YbNb2O6 (P4/mmm)

YbNb2O6 was modelled from EuNb2O6 (Pmmm; itself made from EuTa2O6 by substitution) by replacing Eu by Yb.

We optimised the atoms and lattice with plane-wave PBEsol in VASP, keeping the symmetry. We then ran LAK (VASP) on the result. For comparison we relaxed it with the machine-learned potential MACE-MPA-0.

Computing times, on virtual CPUs of a shared server
Method | k-points | Work | Runs | Total CPU time
PBEsol (VASP) | 8×8×4 | 5 cells of 9 atoms, relaxed | 33 | 3.1 h
MACE-MPA-0 | n/a | 5 cells of 9 atoms, relaxed, some with phonons | 76 | 0.7 min
This crystal was computed as one of a series. A total includes any relaxation, mostly from another method's geometry, and further runs for band edges, spin states, other properties or references, whose cells and meshes can differ.

A machine-learned potential finds that this structure, once disturbed, distorts and gains at least 138 meV per atom. PBEsol: The 4f electrons are frozen in the core as in Yb2+, so there are no 4f levels or moments; without U the 4f levels lie too near the Fermi level. LAK: The 4f electrons are frozen in the core as in Yb2+, so there are no 4f levels or moments; without U the 4f levels lie too near the Fermi level. PBEsol (VASP): With the Yb_2 pseudopotential, volumes can be far from those in all-electron runs with the same functional: YbO's is 5% smaller and YbF2's over 10% smaller, while YbS's is 4% larger.

The crystal is tetragonal, P4/mmm (No. 123), with a = 3.875 Å, c = 7.834 Å. Its sites are O 4i (0, 1/2, 0.219), 1d (1/2, 1/2, 1/2), 1c (1/2, 1/2, 0); Nb 2h (1/2, 1/2, 0.255); Yb 1a (0, 0, 0). Nb has 6 O at 1.92 to 2.00 Å.

Band gap (eV): PBEsol gives 1.34, LAK gives 2.02
Formation energy (eV/atom): PBEsol gives −3.040, MACE-MPA-0 gives −2.930
Volume per atom (Å³): PBEsol gives 13.07, MACE-MPA-0 gives 13.67

In PBEsol the gap is indirect; the valence edge is mainly O p; the conduction edge is mainly Nb d.

At 0 K, MACE-MPA-0 finds it unstable, with imaginary vibration at the zone centre (down to 145i cm⁻¹).